Relaxed structures: Fe2Co

In Fe2Co, a fraction x of the Co atoms was replaced by Ni. Every composition used one cell of 12 atoms with 4 of these sites, and the atoms and the lattice relaxed.

Fe2Co (C2/m), spin-polarized, relaxed in PBEsol:
{"group": "C2/m", "cell": {"a": 3.956, "b": 3.956, "c": 4.671, "beta": 115.03}, "sites": [["Co", "2a", 0, 0, 0], ["Fe", "4i", 0.1655, 0.5, 0.3311]]}

Fe2Co (started in C2/m), spin-polarized, relaxed in r2SCAN:
{"group": "Fmmm", "cell": {"a": 4.006, "b": 4.008, "c": 8.603}, "sites": [["Co", "4a", 0, 0, 0], ["Fe", "8i", 0, 0, 0.3367]]}

Fe2Co (C2/m), spin-polarized, relaxed in HSE12s:
{"group": "C2/m", "cell": {"a": 4.073, "b": 4.075, "c": 4.933, "beta": 114.28}, "sites": [["Co", "2a", 0, 0, 0], ["Fe", "4i", 0.1592, 0.5, 0.3186]]}

Fe2Co (C2/m), spin-polarized, relaxed in HSE06:
{"group": "C2/m", "cell": {"a": 4.038, "b": 4.033, "c": 4.843, "beta": 114.5}, "sites": [["Co", "2a", 0, 0, 0], ["Fe", "4i", 0.161, 0.5, 0.3221]]}

Fe8Co3Ni (C2/m), spin-polarized, relaxed in r2SCAN:
{"group": "C2/m", "cell": {"a": 7.989, "b": 8.004, "c": 4.771, "beta": 114.78}, "sites": [["Co", "2b", 0, 0.5, 0], ["Co", "4e", 0.25, 0.25, 0], ["Fe", "4i", 0.1666, 0.5, 0.6724], ["Fe", "4i", 0.1687, 0, 0.6689], ["Fe", "8j", 0.0822, 0.2515, 0.3287], ["Ni", "2a", 0, 0, 0]]}

Fe8Co3Ni (C2/m), spin-polarized, relaxed in HSE12s:
{"group": "C2/m", "cell": {"a": 8.167, "b": 8.162, "c": 4.945, "beta": 114.25}, "sites": [["Co", "2b", 0, 0.5, 0], ["Co", "4e", 0.25, 0.25, 0], ["Fe", "4i", 0.1678, 0.5, 0.681], ["Fe", "4i", 0.1701, 0, 0.6762], ["Fe", "8j", 0.0802, 0.2522, 0.3219], ["Ni", "2a", 0, 0, 0]]}

Fe8Co3Ni (C2/m), spin-polarized, relaxed in HSE06:
{"group": "C2/m", "cell": {"a": 8.08, "b": 8.082, "c": 4.861, "beta": 114.63}, "sites": [["Co", "2b", 0, 0.5, 0], ["Co", "4e", 0.25, 0.25, 0], ["Fe", "4i", 0.1674, 0.5, 0.6773], ["Fe", "4i", 0.1698, 0, 0.6718], ["Fe", "8j", 0.0813, 0.2518, 0.3251], ["Ni", "2a", 0, 0, 0]]}

Fe4CoNi (P2/m), spin-polarized, relaxed in PBEsol:
{"group": "P2/m", "cell": {"a": 3.96, "b": 3.955, "c": 4.682, "beta": 115.0}, "sites": [["Co", "1e", 0.5, 0.5, 0], ["Fe", "2m", 0.3328, 0, 0.6656], ["Fe", "2n", 0.1672, 0.5, 0.3345], ["Ni", "1a", 0, 0, 0]]}

Fe4CoNi (started in P2/m), spin-polarized, relaxed in r2SCAN:
{"group": "Cmmm", "cell": {"a": 3.987, "b": 8.703, "c": 3.997}, "sites": [["Co", "2c", 0, 0.5, 0.5], ["Fe", "4i", 0, 0.334, 0], ["Fe", "4j", 0, 0.1656, 0.5], ["Ni", "2a", 0, 0, 0]]}

Fe4CoNi (P2/m), spin-polarized, relaxed in HSE12s (doubtful):
{"group": "P2/m", "cell": {"a": 4.067, "b": 4.065, "c": 4.969, "beta": 114.04}, "sites": [["Co", "1e", 0.5, 0.5, 0], ["Fe", "2m", 0.3374, 0, 0.675], ["Fe", "2n", 0.1626, 0.5, 0.3252], ["Ni", "1a", 0, 0, 0]]}

Fe8CoNi3 (C2/m), spin-polarized, relaxed in r2SCAN:
{"group": "C2/m", "cell": {"a": 7.986, "b": 8.013, "c": 4.773, "beta": 114.74}, "sites": [["Co", "2b", 0, 0.5, 0], ["Fe", "4i", 0.1666, 0.5, 0.6686], ["Fe", "4i", 0.1674, 0, 0.6671], ["Fe", "8j", 0.0831, 0.2506, 0.3326], ["Ni", "2a", 0, 0, 0], ["Ni", "4e", 0.25, 0.25, 0]]}

Fe8CoNi3 (C2/m), spin-polarized, relaxed in HSE12s (doubtful):
{"group": "C2/m", "cell": {"a": 8.182, "b": 8.207, "c": 5.02, "beta": 115.74}, "sites": [["Co", "2b", 0, 0.5, 0], ["Fe", "4i", 0.1664, 0, 0.6644], ["Fe", "4i", 0.1666, 0.5, 0.6797], ["Fe", "8j", 0.0829, 0.2531, 0.3253], ["Ni", "2a", 0, 0, 0], ["Ni", "4e", 0.25, 0.25, 0]]}

Fe8CoNi3 (C2/m), spin-polarized, relaxed in HSE06:
{"group": "C2/m", "cell": {"a": 8.028, "b": 8.057, "c": 4.981, "beta": 114.83}, "sites": [["Co", "2b", 0, 0.5, 0], ["Fe", "4i", 0.1661, 0, 0.6659], ["Fe", "4i", 0.1679, 0.5, 0.6745], ["Fe", "8j", 0.0838, 0.2514, 0.3285], ["Ni", "2a", 0, 0, 0], ["Ni", "4e", 0.25, 0.25, 0]]}

Fe2Ni (C2/m), spin-polarized, relaxed in PBEsol:
{"group": "C2/m", "cell": {"a": 4.011, "b": 4.009, "c": 4.606, "beta": 115.76}, "sites": [["Fe", "4i", 0.168, 0.5, 0.3361], ["Ni", "2a", 0, 0, 0]]}
